Relaxed structures: N

Hydrostatic pressure was applied to N. The atoms and the lattice relaxed at each pressure.

N (C2/m), relaxed in HSE06+D3 (VASP) (doubtful: two programs disagree under rev-vdW-DF2):
{"group": "C2/m", "cell": {"a": 5.911, "b": 4.997, "c": 3.657, "beta": 127.88}, "sites": [["N", "4i", 0.1181, 0, 0.1196]]}

N (C2/m), relaxed in rev-vdW-DF2 (VASP) (doubtful: two programs disagree under rev-vdW-DF2):
{"group": "C2/m", "cell": {"a": 5.963, "b": 4.773, "c": 3.673, "beta": 127.74}, "sites": [["N", "4i", 0.1178, 0, 0.1191]]}

N (C2/m), relaxed in r2SCAN+D3(BJ) (VASP) (doubtful: two programs disagree under rev-vdW-DF2):
{"group": "C2/m", "cell": {"a": 5.795, "b": 4.796, "c": 3.499, "beta": 126.84}, "sites": [["N", "4i", 0.1193, 0, 0.1202]]}

N (C2/m), at 0.5 GPa, relaxed in HSE06+D3 (VASP):
{"group": "C2/m", "cell": {"a": 5.76, "b": 4.839, "c": 3.548, "beta": 127.93}, "sites": [["N", "4i", 0.1213, 0, 0.1215]]}

N (C2/m), at 1 GPa, relaxed in rev-vdW-DF2 (VASP):
{"group": "C2/m", "cell": {"a": 5.642, "b": 4.55, "c": 3.44, "beta": 127.36}, "sites": [["N", "4i", 0.1238, 0, 0.1239]]}

N (C2/m), at 2 GPa, relaxed in rev-vdW-DF2 (VASP):
{"group": "C2/m", "cell": {"a": 5.484, "b": 4.416, "c": 3.328, "beta": 127.25}, "sites": [["N", "4i", 0.1272, 0, 0.1274]]}
